CoNiCu6 (P4/mmm)

CoNiCu6 was modelled from PtCu3 (Pm-3m) by replacing 50% of the Pt by Ni in an ordered pattern, then replacing Pt by Co.

VASP relaxed the cell in r2SCAN, with PBE PAW potentials (Co, Ni, Cu), a 500 eV cutoff, Gaussian smearing of 0.1 eV. That geometry also served for PBEsol+SOC (VASP). A copy was also relaxed with PBEsol (VASP).

Computing times, on virtual CPUs of a shared Intel Xeon server
Method | k-points | One run
r2SCAN (VASP) | 8×8×11 | not given
r2SCAN (GPAW) | 8×8×11 | 8.5 min on 8 CPUs
PBEsol (VASP) | 8×8×11 | not given
PBEsol+SOC (VASP) | 8×8×11 | not given
One run is the wall time to compute the 8-atom cell from scratch, at fixed geometry with those k-points, plus any analysis of its bands, orbitals and charges, which differs between methods.

r2SCAN tends to overstate a metal's moments. The density of states is a broadened average over interpolated bands, and can be 20% or more from the value at the Fermi level itself. Bulk CoNiCu6 was computed with parallel spins. At its relaxed geometry under PBEsol, one antiparallel start ends about 30 meV per magnetic atom higher, and no other order was tried. That test may not hold for r2SCAN, which finds much larger moments.

The crystal is tetragonal (P4/mmm). Its primitive cell in extended XYZ format, in Å:
8
Lattice="0 -3.571 -3.571 0 -3.571 3.571 -3.5725 0 0" pbc="T T T"
Cu 0 -1.785 -1.785
Cu 0 -1.785 1.785
Cu -1.786 -3.571 -1.799
Cu -1.786 -3.571 1.799
Cu -1.786 -5.37 0
Cu -1.786 -1.772 0
Ni 0 0 0
Co 0 -3.571 0

Property | Method and value
Formation energy (eV/atom) | r2SCAN gives 0.074, PBEsol gives 0.101
Spin moment per atom (μB) | r2SCAN gives 0.22, PBEsol gives 0.18, PBEsol+SOC gives 0.18
Volume per atom (Å³) | r2SCAN gives 11.39, PBEsol gives 11.11
Density of states at E_F (states/eV per atom) | r2SCAN gives 0.44, PBEsol gives 0.85, PBEsol+SOC gives 0.90

It has no band gap in r2SCAN.

At 0 K, the machine-learned potential PET-OMat-S finds no imaginary vibration in a supercell of 64 atoms. In r2SCAN it is unstable against its elements.